Relaxed structures: Ga2PAs

In Ga2PAs, every Ga atom was replaced by Al or In. Each began in the structure of Ga2PAs, and the atoms and the lattice relaxed within its symmetry.

Al2PAs (P3m1), held on the lattice of Ga2PAs, relaxed in PBEsol (VASP):
{"group": "P3m1", "cell": {"a": 3.909, "c": 6.446}, "sites": [["Al", "1b", "1/3", "2/3", 0.4921], ["Al", "1c", "2/3", "1/3", 0.0079], ["As", "1c", "2/3", "1/3", 0.6274], ["P", "1b", "1/3", "2/3", 0.1246]]}
